Relaxed structures: Mg3ZnO4

In Mg3ZnO4, a fraction x of the Mg atoms was replaced by Sn. Every composition used one cell of 8 atoms with 3 of these sites, and the atoms and the lattice relaxed.

Mg3ZnO4 (Cmmm), relaxed in WC (SIESTA):
{"group": "Cmmm", "cell": {"a": 5.999, "b": 8.495, "c": 3.007}, "sites": [["Mg", "2b", 0, 0.5, 0], ["Mg", "4f", 0.25, 0.25, 0.5], ["O", "4h", 0.2464, 0.5, 0.5], ["O", "4i", 0, 0.2523, 0], ["Zn", "2a", 0, 0, 0]]}

Mg2SnZnO4 (Cmmm), unstable to distortion according to a learned potential, relaxed in PBEsol (GPAW):
{"group": "Cmmm", "cell": {"a": 6.399, "b": 9.039, "c": 3.141}, "sites": [["Mg", "4f", 0.25, 0.25, 0.5], ["O", "4h", 0.2175, 0, 0.5], ["O", "4i", 0, 0.2394, 0], ["Sn", "2b", 0, 0.5, 0], ["Zn", "2a", 0, 0, 0]]}

Mg2SnZnO4 (Cmmm), unstable to distortion according to a learned potential, relaxed in WC (SIESTA):
{"group": "Cmmm", "cell": {"a": 6.424, "b": 9.078, "c": 3.163}, "sites": [["Mg", "4f", 0.25, 0.25, 0.5], ["O", "4h", 0.2173, 0, 0.5], ["O", "4i", 0, 0.2386, 0], ["Sn", "2b", 0, 0.5, 0], ["Zn", "2a", 0, 0, 0]]}

MgSn2ZnO4 (Cmmm), unstable to distortion according to a learned potential, relaxed in PBEsol (GPAW):
{"group": "Cmmm", "cell": {"a": 6.547, "b": 10.203, "c": 3.233}, "sites": [["Mg", "2b", 0, 0.5, 0], ["O", "4h", 0.2184, 0, 0.5], ["O", "4i", 0, 0.3052, 0], ["Sn", "4f", 0.25, 0.25, 0.5], ["Zn", "2a", 0, 0, 0]]}

MgSn2ZnO4 (Cmmm), unstable to distortion according to a learned potential, relaxed in WC (SIESTA):
{"group": "Cmmm", "cell": {"a": 6.647, "b": 10.122, "c": 3.265}, "sites": [["Mg", "2b", 0, 0.5, 0], ["O", "4h", 0.2164, 0, 0.5], ["O", "4i", 0, 0.3025, 0], ["Sn", "4f", 0.25, 0.25, 0.5], ["Zn", "2a", 0, 0, 0]]}
